Crystal record: Pb3HgS2Te2 (P3m1)

Pb3HgS2Te2 was derived from Cd3HgS2Te2 (P3m1; itself made from CdTe by substitution) by replacing Cd by Pb.

How was it computed?
r2SCAN: meta-GGA DFT (our DFT code), gave the structure
HSE06: hybrid DFT (our DFT code), relaxed for itself
PBEsol: plane-wave DFT (our DFT code), relaxed for itself
PET-OMat-S: machine-learned potential, relaxed for itself

Computing times, on virtual CPUs of a shared AMD EPYC server
Method | k-points | One run
r2SCAN (our DFT code) | 7×7×2 | 71 s on 1 CPU
r2SCAN (VASP) | 7×7×2 | not given
PBEsol (our DFT code) | 7×7×2 | 45 s on 1 CPU
LAK (VASP) | 7×7×2 | not given
OFR2 (VASP) | 7×7×2 | not given
B1WC (VASP) | 3×3×1 | not given
HSE06 (our DFT code) | 3×3×1 | 64 s on 1 CPU
PET-OMat-S | n/a | under 1 s on 1 CPU
One run is the wall time to compute the 8-atom cell from scratch, at fixed geometry with those k-points, plus any analysis of its bands, orbitals and charges, which differs between methods. Semilocal runs correct the energies, forces and stresses of B1WC (VASP) and HSE06 (our DFT code) for a coarse k-mesh, and a single run's time leaves them out.

A machine-learned potential finds that this structure, once disturbed, distorts and gains at least 35 meV per atom. Spin-orbit coupling is left out of the properties listed below, though the crystal holds Hg, Pb and Te. The formation energy's elemental references include the S8 molecule. The HSE06 k-mesh is coarse, which can put its gap about 0.05 eV off.

Where are the atoms?
Trigonal, P3m1 (No. 156), with a = 4.909 Å, c = 14.221 Å
S 1b (1/3, 2/3, 0.4407), 1b (1/3, 2/3, 0.9650)
Pb 1a (0, 0, 0.9865), 1a (0, 0, 0.4571), 1b (1/3, 2/3, 0.7628)
Te 1a (0, 0, 0.2042), 1a (0, 0, 0.6739)
Hg 1b (1/3, 2/3, 0.2596)

Hg has 1 S at 2.58 and 3 Te at 2.94 Å.

What is known of its stability?
At 0 K, r2SCAN finds no imaginary vibration at the zone centre, though local-orbital LDA in the program CP2K finds almost no stiffness against one strain.

What does the calculation predict?
Property | r2SCAN | HSE06 | PBEsol | PET-OMat-S
Band gap (eV) | 0.22 | 0.69 | 0.00 | n/a
Formation energy (eV/atom) | −0.349 | −0.316 | −0.229 | −0.282
Volume per atom (Å³) | 37.10 | 37.70 | 35.68 | 38.80
Harmonic-mean electron mass (m_e) | n/a | 0.178 | n/a | n/a
Harmonic-mean hole mass (m_e) | n/a | 0.95 | n/a | n/a
Highest TO phonon at Γ (cm⁻¹) | 224 | n/a | 221 | 212